Relaxed structures: CaAgTaS4

In CaAgTaS4, one Ca atom in 4 was replaced by Na, Sb or La. All runs used one cell of 28 atoms, in which the atoms and the lattice relaxed.

CaAgTaS4 (Cmcm), relaxed in r2SCAN (VASP):
{"group": "Cmcm", "cell": {"a": 7.671, "b": 11.357, "c": 8.116}, "sites": [["Ag", "4c", 0, 0.3638, 0.25], ["Ca", "4a", 0, 0, 0], ["S", "8f", 0, 0.2496, 0.5217], ["S", "8g", 0.2462, 0.4804, 0.75], ["Ta", "4c", 0, 0.3618, 0.75]]}

CaAgTaS4 (Cmcm), relaxed in PBEsol (VASP):
{"group": "Cmcm", "cell": {"a": 7.644, "b": 11.246, "c": 7.951}, "sites": [["Ag", "4c", 0, 0.3698, 0.25], ["Ca", "4a", 0, 0, 0], ["S", "8f", 0, 0.2493, 0.5161], ["S", "8g", 0.2468, 0.4811, 0.75], ["Ta", "4c", 0, 0.3616, 0.75]]}

Na substituting for Ca in CaAgTaS4 (Cmcm), 1 in 4, relaxed in r2SCAN (VASP):
{"group": "C2/m", "cell": {"a": 19.665, "b": 7.699, "c": 11.424, "beta": 125.4}, "sites": [["Ag", "4i", 0.1213, 0.5, 0.2507], ["Ag", "4i", 0.1224, 0, 0.7573], ["Ca", "2d", 0, 0.5, 0.5], ["Ca", "4i", 0.2464, 0, 0.2489], ["Na", "2a", 0, 0, 0], ["S", "4i", 0.009, 0.5, 0.7561], ["S", "4i", 0.0134, 0, 0.2633], ["S", "4i", 0.2424, 0.5, 0.9885], ["S", "4i", 0.243, 0, 0.4935], ["S", "8j", 0.1237, 0.2589, 0.1004], ["S", "8j", 0.1262, 0.2455, 0.6075], ["Ta", "4i", 0.1263, 0.5, 0.9843], ["Ta", "4i", 0.1268, 0, 0.4895]]}

Na substituting for Ca in CaAgTaS4 (Cmcm), 1 in 4, relaxed in PBEsol (VASP):
{"group": "C2/m", "cell": {"a": 19.318, "b": 7.676, "c": 11.321, "beta": 125.58}, "sites": [["Ag", "4i", 0.122, 0.5, 0.2463], ["Ag", "4i", 0.1235, 0, 0.7536], ["Ca", "2d", 0, 0.5, 0.5], ["Ca", "4i", 0.246, 0, 0.2496], ["Na", "2a", 0, 0, 0], ["S", "4i", 0.0062, 0.5, 0.7533], ["S", "4i", 0.0111, 0, 0.2619], ["S", "4i", 0.2453, 0.5, 0.9898], ["S", "4i", 0.2459, 0, 0.4964], ["S", "8j", 0.124, 0.2587, 0.1005], ["S", "8j", 0.1263, 0.2461, 0.6088], ["Ta", "4i", 0.1264, 0.5, 0.9836], ["Ta", "4i", 0.127, 0, 0.4906]]}

Sb substituting for Ca in CaAgTaS4 (Cmcm), 1 in 4, spin-polarized, relaxed in r2SCAN (VASP):
{"group": "C2/m", "cell": {"a": 19.728, "b": 7.643, "c": 11.503, "beta": 125.32}, "sites": [["Ag", "4i", 0.1333, 0, 0.7724], ["Ag", "4i", 0.1341, 0.5, 0.266], ["Ca", "2d", 0, 0.5, 0.5], ["Ca", "4i", 0.2484, 0, 0.2515], ["S", "4i", 0.0039, 0.5, 0.7552], ["S", "4i", 0.0097, 0, 0.2714], ["S", "4i", 0.2329, 0.5, 0.9788], ["S", "4i", 0.2361, 0, 0.4836], ["S", "8j", 0.1207, 0.2516, 0.0992], ["S", "8j", 0.1269, 0.2479, 0.6128], ["Sb", "2a", 0, 0, 0], ["Ta", "4i", 0.1189, 0.5, 0.9783], ["Ta", "4i", 0.1246, 0, 0.4934]]}

Sb substituting for Ca in CaAgTaS4 (Cmcm), 1 in 4, spin-polarized, relaxed in PBEsol (VASP) (doubtful):
{"group": "C2/m", "cell": {"a": 19.323, "b": 7.642, "c": 11.212, "beta": 124.81}, "sites": [["Ag", "4i", 0.1237, 0.5, 0.2552], ["Ag", "4i", 0.1261, 0, 0.7604], ["Ca", "2a", 0, 0, 0], ["Ca", "4i", 0.2486, 0.5, 0.7462], ["S", "4i", 0.0085, 0, 0.2584], ["S", "4i", 0.0098, 0.5, 0.7561], ["S", "4i", 0.2423, 0.5, 0.9888], ["S", "4i", 0.2429, 0, 0.4939], ["S", "8j", 0.1225, 0.2461, 0.6093], ["S", "8j", 0.1257, 0.253, 0.1076], ["Sb", "2d", 0, 0.5, 0.5], ["Ta", "4i", 0.1247, 0, 0.4877], ["Ta", "4i", 0.1258, 0.5, 0.9881]]}

La substituting for Ca in CaAgTaS4 (Cmcm), 1 in 4, relaxed in r2SCAN (VASP):
{"group": "C2/m", "cell": {"a": 19.899, "b": 7.706, "c": 11.332, "beta": 124.58}, "sites": [["Ag", "4i", 0.1283, 0, 0.4863], ["Ag", "4i", 0.1306, 0.5, 0.9929], ["Ca", "2a", 0, 0, 0], ["Ca", "4i", 0.2469, 0, 0.2473], ["La", "2d", 0, 0.5, 0.5], ["S", "4i", 0.0077, 0.5, 0.2535], ["S", "4i", 0.0098, 0, 0.758], ["S", "4i", 0.2359, 0.5, 0.4875], ["S", "4i", 0.2366, 0, 0.9888], ["S", "8j", 0.1243, 0.2543, 0.1429], ["S", "8j", 0.1283, 0.2462, 0.6458], ["Ta", "4i", 0.1239, 0.5, 0.2607], ["Ta", "4i", 0.1245, 0, 0.7625]]}

La substituting for Ca in CaAgTaS4 (Cmcm), 1 in 4, relaxed in PBEsol (VASP):
{"group": "C2/m", "cell": {"a": 19.455, "b": 7.685, "c": 11.23, "beta": 124.56}, "sites": [["Ag", "4i", 0.1291, 0.5, 0.9949], ["Ag", "4i", 0.1316, 0, 0.502], ["Ca", "2d", 0, 0.5, 0.5], ["Ca", "4i", 0.2467, 0.5, 0.7469], ["La", "2a", 0, 0, 0], ["S", "4i", 0.0024, 0, 0.7482], ["S", "4i", 0.0054, 0.5, 0.2541], ["S", "4i", 0.2375, 0, 0.9903], ["S", "4i", 0.238, 0.5, 0.4904], ["S", "8j", 0.1242, 0.2458, 0.6436], ["S", "8j", 0.1285, 0.2533, 0.1459], ["Ta", "4i", 0.123, 0, 0.7616], ["Ta", "4i", 0.1237, 0.5, 0.2619]]}
